Relaxed structures: MgCu5

In MgCu5, one Mg atom in 4 was replaced by Zn or Pb. All runs used one cell of 24 atoms, in which the atoms and the lattice relaxed.

MgCu5 (F-43m), relaxed in r2SCAN (our DFT code):
{"group": "F-43m", "cell": {"a": 6.782}, "sites": [["Cu", "4c", 0.25, 0.25, 0.25], ["Cu", "16e", 0.1247, 0.1247, 0.6247], ["Mg", "4a", 0, 0, 0]]}

MgCu5 (F-43m), relaxed in PBEsol (our DFT code):
{"group": "F-43m", "cell": {"a": 6.758}, "sites": [["Cu", "4c", 0.25, 0.25, 0.25], ["Cu", "16e", 0.1247, 0.1247, 0.6247], ["Mg", "4a", 0, 0, 0]]}

MgCu5 (F-43m), relaxed in GAM (VASP):
{"group": "F-43m", "cell": {"a": 6.998}, "sites": [["Cu", "4c", 0.25, 0.25, 0.25], ["Cu", "16e", 0.1247, 0.1247, 0.6247], ["Mg", "4a", 0, 0, 0]]}

MgCu5 (F-43m), relaxed in HSE06 (our DFT code):
{"group": "F-43m", "cell": {"a": 6.886}, "sites": [["Cu", "4c", 0.25, 0.25, 0.25], ["Cu", "16e", 0.1248, 0.1248, 0.6248], ["Mg", "4a", 0, 0, 0]]}

Zn substituting for Mg in MgCu5 (F-43m), 1 in 4, relaxed in r2SCAN (our DFT code):
{"group": "P-43m", "cell": {"a": 6.759}, "sites": [["Cu", "4e", 0.2468, 0.2468, 0.2468], ["Cu", "4e", 0.3749, 0.3749, 0.6251], ["Cu", "12i", 0.1234, 0.1234, 0.6273], ["Mg", "3c", 0, 0.5, 0.5], ["Zn", "1a", 0, 0, 0]]}

Zn substituting for Mg in MgCu5 (F-43m), 1 in 4, relaxed in PBEsol (our DFT code):
{"group": "P-43m", "cell": {"a": 6.735}, "sites": [["Cu", "4e", 0.2469, 0.2469, 0.2469], ["Cu", "4e", 0.375, 0.375, 0.625], ["Cu", "12i", 0.1233, 0.1233, 0.6273], ["Mg", "3c", 0, 0.5, 0.5], ["Zn", "1a", 0, 0, 0]]}

Zn substituting for Mg in MgCu5 (F-43m), 1 in 4, relaxed in GAM (VASP):
{"group": "P-43m", "cell": {"a": 6.973}, "sites": [["Cu", "4e", 0.2485, 0.2485, 0.2485], ["Cu", "4e", 0.3749, 0.3749, 0.6251], ["Cu", "12i", 0.1234, 0.1234, 0.6271], ["Mg", "3c", 0, 0.5, 0.5], ["Zn", "1a", 0, 0, 0]]}

Zn substituting for Mg in MgCu5 (F-43m), 1 in 4, relaxed in HSE06 (our DFT code):
{"group": "P-43m", "cell": {"a": 6.865}, "sites": [["Cu", "4e", 0.2475, 0.2475, 0.2475], ["Cu", "4e", 0.3748, 0.3748, 0.6252], ["Cu", "12i", 0.1234, 0.1234, 0.6273], ["Mg", "3c", 0, 0.5, 0.5], ["Zn", "1a", 0, 0, 0]]}

Pb substituting for Mg in MgCu5 (F-43m), 1 in 4, relaxed in r2SCAN (our DFT code):
{"group": "P-43m", "cell": {"a": 6.834}, "sites": [["Cu", "4e", 0.2614, 0.2614, 0.2614], ["Cu", "4e", 0.3758, 0.3758, 0.6242], ["Cu", "12i", 0.1271, 0.1271, 0.62], ["Mg", "3c", 0, 0.5, 0.5], ["Pb", "1a", 0, 0, 0]]}

Pb substituting for Mg in MgCu5 (F-43m), 1 in 4, relaxed in PBEsol (our DFT code):
{"group": "P-43m", "cell": {"a": 6.807}, "sites": [["Cu", "4e", 0.2604, 0.2604, 0.2604], ["Cu", "4e", 0.3758, 0.3758, 0.6242], ["Cu", "12i", 0.127, 0.127, 0.6202], ["Mg", "3c", 0, 0.5, 0.5], ["Pb", "1a", 0, 0, 0]]}

Pb substituting for Mg in MgCu5 (F-43m), 1 in 4, relaxed in GAM (VASP):
{"group": "P-43m", "cell": {"a": 7.046}, "sites": [["Cu", "4e", 0.2552, 0.2552, 0.2552], ["Cu", "4e", 0.376, 0.376, 0.624], ["Cu", "12i", 0.1269, 0.1269, 0.6206], ["Mg", "3c", 0, 0.5, 0.5], ["Pb", "1a", 0, 0, 0]]}

Pb substituting for Mg in MgCu5 (F-43m), 1 in 4, relaxed in HSE06 (our DFT code):
{"group": "P-43m", "cell": {"a": 6.933}, "sites": [["Cu", "4e", 0.2596, 0.2596, 0.2596], ["Cu", "4e", 0.3757, 0.3757, 0.6243], ["Cu", "12i", 0.1266, 0.1266, 0.621], ["Mg", "3c", 0, 0.5, 0.5], ["Pb", "1a", 0, 0, 0]]}
